CSnO4 (P21)

This crystal was derived from GeSiO4 (P21; itself made from SiO2 by substitution) by replacing Si by Sn, then replacing Ge by C.

Structure relaxed by PBE in our DFT code. Also run on that structure: the hybrid HSE06@PBE (GPAW), r2SCAN (our DFT code) and LDA (VASP).

Computing times, on virtual CPUs of a shared Intel Xeon (Granite Rapids) server
Method | k-points | One run
PBE (our DFT code) | 5×6×4 | 74 s on 1 CPU
LDA (VASP) | 5×6×4 | not given
r2SCAN (our DFT code) | 5×6×4 | 70 s on 1 CPU
HSE06@PBE (GPAW) | 3×3×2 | not given
One run is the wall time to compute the 12-atom cell from scratch, at fixed geometry with those k-points, plus any analysis of its bands, orbitals and charges, which differs between methods.

The formation energy's elemental references include diamond-cubic C.

The crystal is monoclinic (P21). Its primitive cell in POSCAR format:
CSnO4
1.0
4.9724 0 0.0386
0 4.0892 0
0.0626 0 7.0483
O Sn C
8 2 2
Direct
0.5232 0.2381 0.8912
0.9469 0.8298 0.4376
0.6611 0.2609 0.4108
0.3389 0.7609 0.5892
0.9583 0.7508 0.7681
0.4768 0.7381 0.1088
0.0531 0.3298 0.5624
0.0417 0.2508 0.2319
0.44 0.2373 0.179
0.56 0.7373 0.821
0.9289 0.1832 0.4089
0.0711 0.6832 0.5911

Sn has 5 O at 1.99 to 2.11 Å; C has 4 O at 1.37 to 1.46 Å.

At 0 K, PBE finds no imaginary vibration at the zone centre.

Property | Method and value
Band gap (eV) | PBE gives 1.62, HSE06@PBE gives 3.32, r2SCAN gives 2.13, LDA gives 1.48
Formation energy (eV/atom) | PBE gives −1.185
Volume per atom (Å³) | PBE gives 11.94
Bulk modulus (GPa) | PBE gives 61
Harmonic-mean electron mass (m_e) | PBE gives 0.489, r2SCAN gives 0.488, LDA gives 0.475
Shear modulus (GPa) | PBE gives 35
Debye temperature from elasticity (K) | PBE gives 406

In PBE the gap is indirect; the valence edge is mainly O p; the conduction edge is mainly Sn s and O p. The machine-learned potential SevenNet-0 has no result, as it relaxes the parent to another structure.